V5CrO9F3 (Amm2)

The starting structure is that of V2O3F (Amm2), with the V on one of its sites replaced by Cr.

VASP relaxed the atoms and the lattice in PBE+U, with PBE PAW potentials (O, F, V_pv, Cr_pv), a 520 eV cutoff, Gaussian smearing of 0.05 eV, U = 3.25 eV on V d, U = 3.7 eV on Cr d and 3×5×5 k-points along the computed cell's own vectors. r2SCAN was run once at that geometry, with no U, from the same starting spins. Its potential for Cr has the 3p shell in the core. The spins are collinear and spin–orbit coupling is left out, so no moment has an orbital part. An atom's moment is the part within a sphere round it, so the atoms' moments needn't add up to the cell's. In a test, such moments on V to Ni lay typically 0.2 to 0.4 μB from measured ordered moments. In a test, a search of spin orders like the one below ended with antiparallel spins for three in four known antiferromagnets, and with parallel ones for seven in eight ferromagnets.

Computing times, on virtual CPUs of a shared Intel Xeon server
Method | k-points | Work | Runs | Total CPU time
PBE+U (VASP) | 3×5×5 | 1 cell of 18 atoms, relaxed | 6 | 2 h
r2SCAN (VASP) | 3×5×5 | 1 cell of 18 atoms, fixed geometry | 1 | 54 min
A total includes any relaxation, mostly from another method's geometry, and further runs for band edges, spin states, other properties or references, whose cells and meshes can differ.

The PBE+U formation energy is against the pure elements, each relaxed by the same method but with no U on V or Cr. It includes the fitted corrections of Wang et al. (2021) that the Materials Project uses: −0.687 eV for each O, −0.462 eV for each F, −1.700 eV for each V and −1.999 eV for each Cr. In a test on known compounds, such values lay typically 0.05 eV per atom from measured enthalpies, and over 0.18 in one case of ten. It doesn't show whether the crystal is stable against other compounds.

The crystal is orthorhombic, Amm2 (No. 38), with a = 9.003 Å, b = 6.411 Å, c = 6.928 Å. These and the sites are of the conventional cell, and the computed one has 18 atoms.

Element | Site | Position | Spin moment in PBE+U (μB) | Spin moment in r2SCAN (μB)
O | 4c | 0.1643, 0, 0.8046 | −0.08 | −0.09
O | 8f | 0.3328, 0.1914, 0.4969 | −0.06 | −0.08
O | 4d | 0, 0.3087, 0.0018 | −0.06 | −0.07
O | 2b | 1/2, 0, 0.1913 | −0.08 | −0.09
F | 2b | 1/2, 0, 0.7978 | 0.01 | 0.01
F | 4c | 0.1633, 0, 0.1928 | 0.00 | 0.01
V | 4c | 0.3323, 0, 0.9962 | 1.89 | 1.80
V | 2b | 1/2, 0, 0.4480 | 1.17 | 1.27
V | 4c | 0.1656, 0, 0.5451 | 1.16 | 1.23
Cr | 2a | 0, 0, 0.9942 | 2.94 | 2.88

Net spin moment of the 18-atom cell: PBE+U gives 10.00 μB, r2SCAN gives 10.00 μB
Formation energy: PBE+U gives −2.636 eV/atom
Volume: PBE+U gives 11.11 Å³ per atom

In PBE+U the state given has parallel spins, and a gap at the computed k-points. Its spins started with sizes of 3 μB on V and 4 μB on Cr. The crystal was first relaxed from a start with parallel spins, and two other patterns of signs were then tried at that geometry. The first state is the one given. The nearest other had antiparallel spins that cancel, and lay 26 meV per atom of Cr or V above it. An order that wasn't tried may lie lower. The relaxation kept the symmetry of the atoms and their starting spins. Any distortions of under 0.02 Å were then averaged out.